Relaxed structures: TaSiC2

A uniaxial stress strained TaSiC2 along [0001]. Positive strain is tensile. Indices refer to the conventional cell of the ordered crystal (P3m1). The atoms and the rest of the lattice relaxed, so that the only stress is the imposed one.

TaSiC2 (P3m1), -1.2% uniaxial strain along [0001], relaxed in PBEsol (VASP):
{"group": "P3m1", "cell": {"a": 3.225, "c": 10.753}, "sites": [["C", "1a", 0, 0, 0.274], ["C", "1b", "1/3", "2/3", 0.7288], ["C", "1c", "2/3", "1/3", 0.0024], ["C", "1c", "2/3", "1/3", 0.5004], ["Si", "1a", 0, 0, 0.4474], ["Si", "1c", "2/3", "1/3", 0.6788], ["Ta", "1b", "1/3", "2/3", 0.9276], ["Ta", "1c", "2/3", "1/3", 0.1927]]}

TaSiC2 (P3m1), -2.4% uniaxial strain along [0001], relaxed in PBEsol (VASP):
{"group": "P3m1", "cell": {"a": 3.236, "c": 10.622}, "sites": [["C", "1a", 0, 0, 0.2732], ["C", "1b", "1/3", "2/3", 0.7284], ["C", "1c", "2/3", "1/3", 0.0017], ["C", "1c", "2/3", "1/3", 0.4998], ["Si", "1a", 0, 0, 0.4476], ["Si", "1c", "2/3", "1/3", 0.6795], ["Ta", "1b", "1/3", "2/3", 0.9285], ["Ta", "1c", "2/3", "1/3", 0.1934]]}

TaSiC2 (P3m1), -3.6% uniaxial strain along [0001], relaxed in PBEsol (VASP):
{"group": "P3m1", "cell": {"a": 3.249, "c": 10.492}, "sites": [["C", "1a", 0, 0, 0.2722], ["C", "1b", "1/3", "2/3", 0.7279], ["C", "1c", "2/3", "1/3", 0.0009], ["C", "1c", "2/3", "1/3", 0.4992], ["Si", "1a", 0, 0, 0.4477], ["Si", "1c", "2/3", "1/3", 0.6802], ["Ta", "1b", "1/3", "2/3", 0.9296], ["Ta", "1c", "2/3", "1/3", 0.1943]]}

TaSiC2 (P3m1), -3.6% uniaxial strain along [0001], other dimensions held, relaxed in PBEsol (VASP):
{"group": "P3m1", "cell": {"a": 3.214, "c": 10.492}, "sites": [["C", "1a", 0, 0, 0.2736], ["C", "1b", "1/3", "2/3", 0.7272], ["C", "1c", "2/3", "1/3", 0.0016], ["C", "1c", "2/3", "1/3", 0.4996], ["Si", "1a", 0, 0, 0.4484], ["Si", "1c", "2/3", "1/3", 0.6798], ["Ta", "1b", "1/3", "2/3", 0.928], ["Ta", "1c", "2/3", "1/3", 0.194]]}
